Relaxed structures: Y3Ni2Cu

In Y3Ni2Cu, every Cu atom was replaced by Ag or Au. Each began in the structure of Y3Ni2Cu, and the atoms and the lattice relaxed within its symmetry.

Y3Ni2Ag (P4/mmm), relaxed in PBEsol:
{"group": "P4/mmm", "cell": {"a": 3.391, "c": 10.429}, "sites": [["Ag", "1d", 0.5, 0.5, 0.5], ["Ni", "2h", 0.5, 0.5, 0.1597], ["Y", "1a", 0, 0, 0], ["Y", "2g", 0, 0, 0.3129]]}

Y3Ni2Ag (P4/mmm), relaxed in HSE06:
{"group": "P4/mmm", "cell": {"a": 3.419, "c": 10.677}, "sites": [["Ag", "1d", 0.5, 0.5, 0.5], ["Ni", "2h", 0.5, 0.5, 0.1586], ["Y", "1a", 0, 0, 0], ["Y", "2g", 0, 0, 0.3101]]}

Y3Ni2Au (P4/mmm), relaxed in HSE06:
{"group": "P4/mmm", "cell": {"a": 3.44, "c": 10.432}, "sites": [["Au", "1d", 0.5, 0.5, 0.5], ["Ni", "2h", 0.5, 0.5, 0.159], ["Y", "1a", 0, 0, 0], ["Y", "2g", 0, 0, 0.3185]]}

Y3Ni2Au (P4/mmm), held on the lattice of Y3Ni2Cu, relaxed in r2SCAN:
{"group": "P4/mmm", "cell": {"a": 3.396, "c": 10.226}, "sites": [["Au", "1d", 0.5, 0.5, 0.5], ["Ni", "2h", 0.5, 0.5, 0.1594], ["Y", "1a", 0, 0, 0], ["Y", "2g", 0, 0, 0.3184]]}

Y3Ni2Au (P4/mmm), held on the lattice of Y3Ni2Cu, relaxed in PBEsol:
{"group": "P4/mmm", "cell": {"a": 3.36, "c": 10.116}, "sites": [["Au", "1d", 0.5, 0.5, 0.5], ["Ni", "2h", 0.5, 0.5, 0.1598], ["Y", "1a", 0, 0, 0], ["Y", "2g", 0, 0, 0.3179]]}

Y3Ni2Au (P4/mmm), held on the lattice of Y3Ni2Cu, relaxed in HSE06:
{"group": "P4/mmm", "cell": {"a": 3.411, "c": 10.259}, "sites": [["Au", "1d", 0.5, 0.5, 0.5], ["Ni", "2h", 0.5, 0.5, 0.1591], ["Y", "1a", 0, 0, 0], ["Y", "2g", 0, 0, 0.3184]]}
